Computed properties of Ge2SbAsTe5 (P3m1)

The starting structure is that of Ge2As2Te5 (P-3m1), with half of the As replaced by Sb in one ordered arrangement.

How was it computed?
We optimised the atoms and lattice with plane-wave rev-vdW-DF2 in VASP, keeping the symmetry. We then ran the hybrid HSE06@PBE (GPAW) on the result.

Computing times, on virtual CPUs of a shared server
Method | k-points | One run
rev-vdW-DF2 (VASP) | 9×9×2 | not given
r2SCAN+rVV10 (VASP) | 9×9×2 | not given
HSE06@PBE (GPAW) | 5×5×1 | 97 s on 2 CPUs
One run is the wall time to compute the 9-atom cell from scratch, at fixed geometry with those k-points, plus any analysis of its bands, orbitals and charges, which differs between methods.

The HSE06@PBE k-mesh misses a band edge, which was reached by a step of 0.11 eV along the rev-vdW-DF2 bands. Spin-orbit coupling is left out of the properties listed below, though the crystal holds Te.

Where are the atoms?
data_Ge2SbAsTe5
_symmetry_space_group_name_H-M 'P3m1'
_symmetry_Int_Tables_number 156
_cell_length_a 4.213
_cell_length_b 4.213
_cell_length_c 16.86
_cell_angle_alpha 90
_cell_angle_beta 90
_cell_angle_gamma 120
loop_
_atom_site_label
_atom_site_fract_x
_atom_site_fract_y
_atom_site_fract_z
Ge1 0.3333 0.6667 0.6089
Ge2 0.6667 0.3333 0.4014
As1 0 0 0.8181
Sb1 0 0 0.1778
Te1 0.6667 0.3333 0.7093
Te2 0.3333 0.6667 0.9086
Te3 0.6667 0.3333 0.073
Te4 0 0 0.5039
Te5 0.3333 0.6667 0.2991

Ge has 6 Te at 2.96 to 3.01 Å; Sb has 6 Te at 3.01 to 3.18 Å.

What does the calculation predict?
Band gap (eV): rev-vdW-DF2 gives 0.14, HSE06@PBE gives 0.30
Formation energy (eV/atom): rev-vdW-DF2 gives −0.078
Volume per atom (Å³): rev-vdW-DF2 gives 28.79